Relaxed structures: ZrTaSi

Films of ZrTaSi with (100) faces were cut to different thicknesses. Each has the bulk's composition, and bare surfaces. Indices refer to the conventional cell of the ordered crystal (P4/nmm). The in-plane lattice was held at the bulk's, and all atoms relaxed.

ZrTaSi (P4/nmm), relaxed in PBEsol:
{"group": "P4/nmm", "origin": 2, "cell": {"a": 3.8, "c": 7.381}, "sites": [["Si", "2c", 0.25, 0.25, 0.2606], ["Ta", "2a", 0.25, 0.75, 0], ["Zr", "2c", 0.25, 0.25, 0.6384]]}

The (100) surface of ZrTaSi (P4/nmm), 3.8 Å film, relaxed in r2SCAN:
6
Lattice="3.8271 0 0 0 7.4352 0 0 0 14.9002" pbc="T T F"
Si 1.914 5.605 6.519
Ta 0 7.401 6.485
Zr 1.914 2.66 6.764
Zr 0 4.775 8.136
Ta 1.914 0.034 8.415
Si 0 1.831 8.381

The (100) surface of ZrTaSi (P4/nmm), 3.8 Å film, relaxed in PBEsol:
6
Lattice="3.8003 0 0 0 7.3807 0 0 0 14.9002" pbc="T T F"
Si 1.9 5.564 6.492
Ta 0 7.379 6.488
Zr 1.9 2.645 6.788
Zr 0 4.736 8.112
Ta 1.9 0.001 8.412
Si 0 1.817 8.408

The (100) surface of ZrTaSi (P4/nmm), 5.7 Å film, relaxed in r2SCAN:
9
Lattice="3.8271 0 0 0 7.4352 0 0 0 16.8003" pbc="T T F"
Ta 0 0.042 6.434
Si 1.914 5.552 6.515
Zr 1.914 2.624 6.646
Ta 1.914 0.017 8.4
Si 0 1.891 8.4
Zr 0 4.714 8.4
Zr 1.914 2.624 10.154
Si 1.914 5.552 10.286
Ta 0 0.042 10.366

The (100) surface of ZrTaSi (P4/nmm), 5.7 Å film, relaxed in PBEsol:
9
Lattice="3.8003 0 0 0 7.3807 0 0 0 16.8003" pbc="T T F"
Ta 0 0.044 6.453
Si 1.9 5.498 6.53
Zr 1.9 2.617 6.67
Ta 1.9 0.015 8.4
Si 0 1.888 8.4
Zr 0 4.668 8.4
Zr 1.9 2.617 10.13
Ta 0 0.044 10.347
Si 1.9 5.498 10.271

The (100) surface of ZrTaSi (P4/nmm), 7.6 Å film, relaxed in r2SCAN:
12
Lattice="3.8271 0 0 0 7.4352 0 0 0 18.7005" pbc="T T F"
Ta 0 0.009 6.461
Si 1.914 5.583 6.499
Zr 1.914 2.673 6.653
Ta 1.914 0.052 8.371
Si 0 1.942 8.402
Zr 0 4.762 8.37
Zr 1.914 2.673 10.331
Si 1.914 5.494 10.298
Ta 0 7.383 10.329
Zr 0 4.762 12.047
Si 0 1.852 12.202
Ta 1.914 7.426 12.24

The (100) surface of ZrTaSi (P4/nmm), 7.6 Å film, relaxed in PBEsol:
12
Lattice="3.8003 0 0 0 7.3807 0 0 0 18.7005" pbc="T T F"
Ta 0 0.041 6.477
Si 1.9 5.54 6.515
Zr 1.9 2.67 6.686
Ta 1.9 0.05 8.375
Si 0 1.939 8.418
Zr 0 4.725 8.377
Zr 1.9 2.655 10.324
Si 1.9 5.442 10.282
Ta 0 7.33 10.325
Zr 0 4.711 12.014
Si 0 1.841 12.186
Ta 1.9 7.339 12.223

The (100) surface of ZrTaSi (P4/nmm), 9.5 Å film, relaxed in r2SCAN:
15
Lattice="3.8271 0 0 0 7.4352 0 0 0 20.6007" pbc="T T F"
Ta 0 0.026 6.442
Si 1.914 5.554 6.485
Zr 1.914 2.658 6.647
Ta 1.914 0.012 8.358
Si 0 1.918 8.393
Zr 0 4.734 8.381
Zr 1.914 2.664 10.3
Si 1.914 5.487 10.3
Ta 0 7.406 10.3
Ta 1.914 0.012 12.242
Si 0 1.918 12.208
Zr 0 4.734 12.22
Zr 1.914 2.658 13.954
Si 1.914 5.554 14.116
Ta 0 0.026 14.159

The (100) surface of ZrTaSi (P4/nmm), 9.5 Å film, relaxed in PBEsol:
15
Lattice="3.8003 0 0 0 7.3807 0 0 0 20.6007" pbc="T T F"
Ta 0 0.036 6.472
Si 1.9 5.505 6.509
Zr 1.9 2.649 6.688
Ta 1.9 0.008 8.372
Si 0 1.913 8.414
Zr 0 4.694 8.396
Zr 1.9 2.643 10.3
Si 1.9 5.429 10.3
Ta 0 7.346 10.3
Ta 1.9 0.008 12.228
Si 0 1.913 12.187
Zr 0 4.694 12.205
Zr 1.9 2.649 13.913
Ta 0 0.036 14.129
Si 1.9 5.505 14.092
